Relaxed structures: HfZr2N3

One point defect at a time was put into HfZr2N3: N vacancy (next to 1 Hf and 5 Zr); N vacancy (next to 4 Hf and 2 Zr). The perfect cell has 30 atoms. Its lattice was held, and the atoms relaxed.

A neutral N vacancy (next to 4 Hf and 2 Zr) in HfZr2N3 (I4/mmm), 30-atom cell, relaxed in PBEsol (Quantum ESPRESSO):
{"group": "I4/m", "cell": {"a": 7.169, "c": 13.603}, "sites": [["Hf", "2b", 0, 0, 0.5], ["Hf", "8h", 0.1037, 0.692, 0], ["N", "4e", 0, 0, 0.3363], ["N", "8h", 0.1008, 0.6996, 0.5], ["N", "16i", 0.1017, 0.6996, 0.1637], ["Zr", "4e", 0, 0, 0.171], ["Zr", "16i", 0.1004, 0.6979, 0.3313]]}
